Relaxed structures: RbHgTlCl6

Films of RbHgTlCl6 with (11-20) faces were cut to different thicknesses. Each has the bulk's composition, and bare surfaces. The in-plane lattice was held at the bulk's, and all atoms relaxed.

The (11-20) surface of RbHgTlCl6 (P312), 3.4 Å film, relaxed in PBEsol:
9
Lattice="7.189 0 0 0 11.818 0 0 0 15.6087" pbc="T T F"
Cl 4.189 11.796 6.115
Cl 1.52 8.896 6.959
Cl 1.797 3.208 7.181
Tl 3.594 1.668 7.804
Rb 0 6.016 7.804
Hg 3.594 9.513 7.804
Cl 5.392 3.208 8.428
Cl 5.669 8.896 8.649
Cl 3 11.796 9.494

The (11-20) surface of RbHgTlCl6 (P312), 10.2 Å film, relaxed in PBEsol:
27
Lattice="7.189 0 0 0 11.818 0 0 0 22.4321" pbc="T T F"
Cl 2.167 8.222 6.247
Cl 1.584 3.638 6.506
Cl 0.93 0.095 7.606
Hg 3.048 9.915 7.59
Cl 4.379 0.051 8.035
Tl 2.509 1.982 8.046
Rb 0.209 6.299 8.013
Cl 4.496 3.464 8.717
Cl 4.926 8.184 9.032
Cl 1.835 9.307 9.978
Cl 1.674 2.254 10.447
Cl 1.931 5.862 10.695
Hg 3.594 3.923 11.216
Tl 3.594 7.857 11.216
Rb 0 11.486 11.216
Cl 5.258 5.862 11.737
Cl 5.515 2.254 11.985
Cl 5.354 9.307 12.454
Cl 2.263 8.184 13.4
Cl 2.693 3.464 13.715
Cl 2.81 0.051 14.397
Tl 4.68 1.982 14.386
Rb 6.98 6.299 14.42
Cl 6.259 0.095 14.826
Hg 4.141 9.915 14.842
Cl 5.605 3.638 15.926
Cl 5.022 8.222 16.185

The (11-20) surface of RbHgTlCl6 (P312), 13.6 Å film, relaxed in PBEsol:
36
Lattice="7.189 0 0 0 11.818 0 0 0 25.8438" pbc="T T F"
Cl 2.532 3.908 6.246
Cl 2.926 7.696 6.79
Cl 2.044 0.087 7.302
Hg 4.166 9.539 7.38
Cl 5.57 11.37 7.4
Tl 3.076 2.199 7.89
Rb 0.443 5.54 8.235
Cl 5.236 2.782 8.867
Cl 6.244 8.246 9.347
Cl 1.567 2.767 9.848
Cl 3.128 6.057 10.075
Cl 3.021 9.652 10.068
Rb 0.185 11.479 10.171
Tl 4.612 8.163 11.312
Hg 3.685 4.208 11.44
Cl 4.542 2.297 12.523
Cl 5.626 6.196 12.469
Cl 5.669 10.085 12.63
Cl 1.52 4.176 13.213
Cl 2.647 8.206 13.321
Cl 1.563 0.287 13.375
Hg 3.504 10.117 14.404
Tl 2.577 2.254 14.532
Rb 7.004 5.57 15.673
Cl 4.061 0.148 15.769
Cl 4.168 3.743 15.776
Cl 5.622 8.676 15.996
Cl 0.945 2.337 16.497
Cl 1.953 8.691 16.977
Rb 6.746 11.449 17.609
Tl 4.113 8.108 17.954
Cl 1.619 5.461 18.444
Hg 3.023 3.63 18.464
Cl 5.145 5.996 18.542
Cl 4.263 1.787 19.053
Cl 4.657 9.817 19.598
